Relaxed structures: LuPdIn

The amount of Sn in LuPdIn was varied, by putting it in place of one In atom in cells of 27 and 18 atoms. In each cell the atoms and the lattice relaxed.

Sn substituting for In in LuPdIn (P-62m), 11.1% Sn, relaxed in r2SCAN:
27
Lattice="7.6666 0.011 -3.6601 -3.843 -6.6562 -3.6604 -3.8238 6.645 -3.6601" pbc="T T T"
Lu 1.567 -2.677 -9.148
Lu -3.101 0.018 -9.148
Pd 0.011 0.019 -9.13
Lu 1.553 2.69 -9.131
In 2.829 -4.89 -7.332
In -1.022 -1.77 -7.348
In -5.65 0.005 -7.332
In 2.04 0.001 -7.295
In -1.019 1.767 -7.295
Pd 3.838 2.222 -7.309
Pd 0.006 4.435 -7.309
In 2.826 4.895 -7.278
Lu -2.296 -3.977 -5.511
Lu 1.554 -2.694 -5.495
Lu -3.11 -0.001 -5.495
Pd -0.019 -0.033 -5.478
Lu 4.59 0 -5.487
Lu 1.545 2.676 -5.489
Lu -2.295 3.975 -5.487
Pd -0.013 -4.427 -3.658
Pd -3.827 -2.225 -3.658
Sn -1.027 -1.779 -3.675
In 2.05 0.009 -3.674
In -1.018 1.78 -3.674
Pd 3.844 2.226 -3.676
Pd 0.006 4.442 -3.676
Pd -0.019 -0.032 -1.862

Sn substituting for In in LuPdIn (P-62m), 11.1% Sn, relaxed in PBEsol:
27
Lattice="7.6022 0.009 -3.6376 -3.8088 -6.597 -3.6374 -3.7933 6.5882 -3.6376" pbc="T T T"
Lu 1.552 -2.654 -9.092
Lu -3.074 0.017 -9.092
Pd 0.01 0.017 -9.078
Lu 1.54 2.667 -9.076
In 2.804 -4.844 -7.286
In -1.014 -1.756 -7.3
In -5.597 0.006 -7.286
In 2.023 0 -7.253
In -1.012 1.752 -7.253
Pd 3.804 2.201 -7.264
Pd 0.005 4.395 -7.264
In 2.799 4.849 -7.238
Lu -2.274 -3.939 -5.475
Lu 1.541 -2.67 -5.46
Lu -3.083 -0.001 -5.46
Lu 4.548 -0.001 -5.453
Lu 1.531 2.652 -5.455
Lu -2.275 3.938 -5.453
Pd -0.017 -0.03 -5.445
Pd 3.81 2.205 -3.653
Pd 0.005 4.402 -3.653
Pd -0.012 -4.385 -3.635
Pd -3.792 -2.203 -3.635
Sn -1.017 -1.761 -3.649
In 2.032 0.006 -3.648
In -1.01 1.763 -3.648
Pd -0.016 -0.028 -1.846

Sn substituting for In in LuPdIn (P-62m), 16.7% Sn, relaxed in r2SCAN:
{"group": "Amm2", "cell": {"a": 7.322, "b": 13.243, "c": 7.696}, "sites": [["In", "2b", 0.5, 0, 0.2634], ["In", "4d", 0, 0.1337, 0.8633], ["In", "4e", 0.5, 0.1311, 0.8689], ["Lu", "4c", 0.2516, 0, 0.5978], ["Lu", "8f", 0.2511, 0.202, 0.2008], ["Pd", "4c", 0.2438, 0, 0.0033], ["Pd", "4d", 0, 0.1667, 0.4985], ["Pd", "4e", 0.5, 0.1662, 0.5008], ["Sn", "2a", 0, 0, 0.268]]}

Sn substituting for In in LuPdIn (P-62m), 16.7% Sn, relaxed in PBEsol:
{"group": "Amm2", "cell": {"a": 7.25, "b": 13.162, "c": 7.636}, "sites": [["In", "2b", 0.5, 0, 0.2647], ["In", "4d", 0, 0.1341, 0.8637], ["In", "4e", 0.5, 0.1317, 0.8684], ["Lu", "4c", 0.2513, 0, 0.5984], ["Lu", "8f", 0.2509, 0.2017, 0.2006], ["Pd", "4c", 0.2446, 0, 0.0028], ["Pd", "4d", 0, 0.1664, 0.4985], ["Pd", "4e", 0.5, 0.1663, 0.5007], ["Sn", "2a", 0, 0, 0.2679]]}
